Crystal record: TiWAl2Co2 (C2221)

TiWAl2Co2 was built from TiWCo4 (F-43m; itself made from TiCo2 by substitution) by making a 1 + 1 superlattice of Co and Al (001) planes, then rearranging the Al and Co atoms into a pattern of space group C2221.

We optimised the atoms and lattice with plane-wave PBE in VASP, keeping the symmetry. For comparison we relaxed it with the machine-learned potential PET-OMat-S.

Computing times, on virtual CPUs of a shared server
Method | k-points | One run
PBE (VASP) | 7×7×5 | 3 min on 12 CPUs
PET-OMat-S | n/a | under 1 s on 1 CPU
One run is the wall time to compute the 12-atom cell from scratch, at fixed geometry with those k-points, plus any analysis of its bands, orbitals and charges, which differs between methods.

The density of states is a broadened average over interpolated bands, and can be 20% or more from the value at the Fermi level itself. The spins were started parallel, and another order may lie lower.

Orthorhombic, C2221 (No. 20), with a = 6.816 Å, b = 6.824 Å, c = 6.886 Å
Ti 4b (0, 0.256, 1/4)
Al 8c (0.366, 0.368, 0.126)
Co 8c (0.123, 0.624, 0.124)
W 4a (0.259, 0, 0)

Property | PBE | PET-OMat-S
Formation energy (eV/atom) | −0.326 | −0.313
Spin moment per atom (μB) | 0.04 | n/a
Volume per atom (Å³) | 13.35 | 13.34
Bulk modulus (GPa) | n/a | 172
Density of states within 0.4 eV of E_F (states/eV per atom) | 1.11 | n/a

It has no band gap in PBE. The force field EAM disagrees on the volume per atom, giving 14.69 Å³.

At 0 K, PET-OMat-S finds no imaginary vibration in a supercell of 48 atoms.